Relaxed structures: In4PAsSb2

Shear strain was applied to In4PAsSb2 between [1-100] and [0001]. The strain is the decrease of the right angle between them, in hundredths of a radian. Indices refer to the conventional cell of the ordered crystal (R3m). Only the atoms relaxed in the strained cells.

In4PAsSb2 (R3m), +1.5% shear strain between [1-100] and [0001], relaxed in PBEsol (VASP):
{"group": "Cm", "cell": {"a": 7.662, "b": 4.424, "c": 14.649, "beta": 99.18}, "sites": [["As", "2a", 0.0588, 0.5, 0.6777], ["In", "2a", 0.243, 0, 0.7335], ["In", "2a", 0.257, 0.5, 0.2704], ["In", "2a", 0.4979, 0, 0.4944], ["In", "2a", 0.4999, 0.5, 0.0026], ["P", "2a", 0.316, 0.5, 0.4463], ["Sb", "2a", 0.0671, 0, 0.1961], ["Sb", "2a", 0.3103, 0, 0.929]]}

In4PAsSb2 (R3m), +3% shear strain between [1-100] and [0001], relaxed in PBEsol (VASP):
{"group": "Cm", "cell": {"a": 7.663, "b": 4.424, "c": 14.613, "beta": 98.34}, "sites": [["As", "2a", 0.0578, 0.5, 0.6777], ["In", "2a", 0.241, 0, 0.7334], ["In", "2a", 0.2577, 0.5, 0.2705], ["In", "2a", 0.4974, 0, 0.4944], ["In", "2a", 0.4994, 0.5, 0.0026], ["P", "2a", 0.3164, 0.5, 0.4463], ["Sb", "2a", 0.0691, 0, 0.1961], ["Sb", "2a", 0.3112, 0, 0.9289]]}

In4PAsSb2 (R3m), +4.5% shear strain between [1-100] and [0001], relaxed in PBEsol (VASP):
{"group": "Cm", "cell": {"a": 7.664, "b": 4.424, "c": 14.577, "beta": 97.51}, "sites": [["As", "2a", 0.0571, 0.5, 0.6778], ["In", "2a", 0.2392, 0, 0.7334], ["In", "2a", 0.2582, 0.5, 0.2705], ["In", "2a", 0.4971, 0, 0.4944], ["In", "2a", 0.4984, 0.5, 0.0026], ["P", "2a", 0.3168, 0.5, 0.4464], ["Sb", "2a", 0.0712, 0, 0.196], ["Sb", "2a", 0.3119, 0, 0.9288]]}
